Relaxed structures: Y2Sc2InN5

Films of Y2Sc2InN5 with (100) faces were cut to different thicknesses. Each has the bulk's composition, and bare surfaces. Indices refer to the conventional cell of the ordered crystal (C2/m). The in-plane lattice was held at the bulk's, and all atoms relaxed.

Y2Sc2InN5 (C2/m), relaxed in PBEsol (Quantum ESPRESSO):
{"group": "C2/m", "cell": {"a": 10.987, "b": 3.318, "c": 8.052, "beta": 119.96}, "sites": [["In", "2c", 0, 0, 0.5], ["N", "2a", 0, 0, 0], ["N", "4i", 0.1119, 0.5, 0.4021], ["N", "4i", 0.2035, 0, 0.7927], ["Sc", "4i", 0.2036, 0, 0.3081], ["Y", "4i", 0.097, 0.5, 0.8945]]}

The (100) surface of Y2Sc2InN5 (C2/m), 4.8 Å film, relaxed in PBEsol (Quantum ESPRESSO):
10
Lattice="8.0517 0 0 0 3.3184 0 0 0 16.8804" pbc="T T F"
N 8.01 1.659 6.787
Sc 4.201 1.659 6.96
Y 1.226 0 7.209
N 5.147 0 7.485
N 2.742 1.659 8.44
In 6.768 1.659 8.44
N 0.337 0 9.395
Y 4.258 0 9.671
Sc 1.284 1.659 9.92
N 5.526 1.659 10.094

The (100) surface of Y2Sc2InN5 (C2/m), 9.5 Å film, relaxed in PBEsol (Quantum ESPRESSO):
20
Lattice="8.0517 0 0 0 3.3184 0 0 0 21.6442" pbc="T T F"
Sc 4.3 1.659 6.733
N 8.049 1.659 6.786
N 5.226 0 7.386
Y 1.164 0 7.454
N 2.895 1.659 8.199
In 6.75 1.659 8.391
Y 4.032 0 9.373
N 0.208 0 9.583
N 5.521 1.659 10.331
Sc 1.327 1.659 10.477
Sc 6.9 0 11.167
N 2.705 0 11.313
N 8.018 1.659 12.062
Y 4.194 1.659 12.272
In 1.476 0 13.253
N 5.331 0 13.446
Y 7.062 1.659 14.19
N 3.001 1.659 14.258
N 0.177 0 14.858
Sc 3.926 0 14.911

The (100) surface of Y2Sc2InN5 (C2/m), 14.3 Å film, relaxed in PBEsol (Quantum ESPRESSO):
30
Lattice="8.0517 0 0 0 3.3184 0 0 0 26.408" pbc="T T F"
Sc 4.311 1.659 6.727
N 0.006 1.659 6.802
N 5.237 0 7.374
Y 1.167 0 7.471
N 2.905 1.659 8.196
In 6.755 1.659 8.405
Y 4.044 0 9.366
N 0.196 0 9.609
N 5.546 1.659 10.342
Sc 1.311 1.659 10.448
Sc 6.827 0 11.227
N 2.718 0 11.264
N 0.061 1.659 12.166
Y 4.105 1.659 12.282
In 1.459 0 13.204
N 5.484 0 13.204
Y 6.863 1.659 14.126
N 2.856 1.659 14.242
N 0.199 0 15.144
Sc 4.142 0 15.181
Sc 1.607 1.659 15.96
N 5.423 1.659 16.066
N 2.721 0 16.799
Y 6.925 0 17.042
In 4.214 1.659 18.003
N 0.012 1.659 18.212
Y 1.75 0 18.937
N 5.732 0 19.034
N 2.911 1.659 19.606
Sc 6.658 1.659 19.68

The (100) surface of Y2Sc2InN5 (C2/m), 19.1 Å film, relaxed in PBEsol (Quantum ESPRESSO):
40
Lattice="8.0517 0 0 0 3.3184 0 0 0 31.1717" pbc="T T F"
Sc 4.325 1.659 6.726
N 0.013 1.659 6.802
N 5.248 0 7.377
Y 1.176 0 7.469
N 2.915 1.659 8.189
In 6.765 1.659 8.408
Y 4.049 0 9.363
N 0.202 0 9.61
N 5.548 1.659 10.344
Sc 1.311 1.659 10.451
Sc 6.83 0 11.231
N 2.724 0 11.269
N 0.067 1.659 12.164
Y 4.103 1.659 12.275
In 1.461 0 13.219
N 5.491 0 13.196
Y 6.862 1.659 14.124
N 2.862 1.659 14.266
Sc 4.124 0 15.144
N 0.223 0 15.152
Sc 1.535 1.659 16.028
N 5.436 1.659 16.02
N 2.797 0 16.906
Y 6.849 0 17.047
N 0.168 1.659 17.975
In 4.198 1.659 17.953
Y 1.556 0 18.896
N 5.592 0 19.007
N 2.936 1.659 19.902
Sc 6.881 1.659 19.94
Sc 4.348 0 20.72
N 0.111 0 20.828
N 5.457 1.659 21.562
Y 1.61 1.659 21.808
In 6.946 0 22.764
N 2.744 0 22.982
Y 4.484 1.659 23.703
N 0.411 1.659 23.795
Sc 1.335 0 24.446
N 5.646 0 24.37
